Relaxed structures: SnZrWSe6

In SnZrWSe6, every Se atom was replaced by S or Te. Each began in the structure of SnZrWSe6, and the atoms and the lattice relaxed within its symmetry.

SnZrWS6 (P3m1), held on the lattice of SnZrWSe6, relaxed in rev-vdW-DF2 (VASP):
{"group": "P3m1", "cell": {"a": 3.672, "c": 18.34}, "sites": [["S", "1b", "1/3", "2/3", 0.0893], ["S", "1b", "1/3", "2/3", 0.4071], ["S", "1b", "1/3", "2/3", 0.7378], ["S", "1c", "2/3", "1/3", 0.261], ["S", "1c", "2/3", "1/3", 0.5787], ["S", "1c", "2/3", "1/3", 0.9261], ["Sn", "1a", 0, 0, 0.0077], ["W", "1a", 0, 0, 0.334], ["Zr", "1a", 0, 0, 0.6583]]}
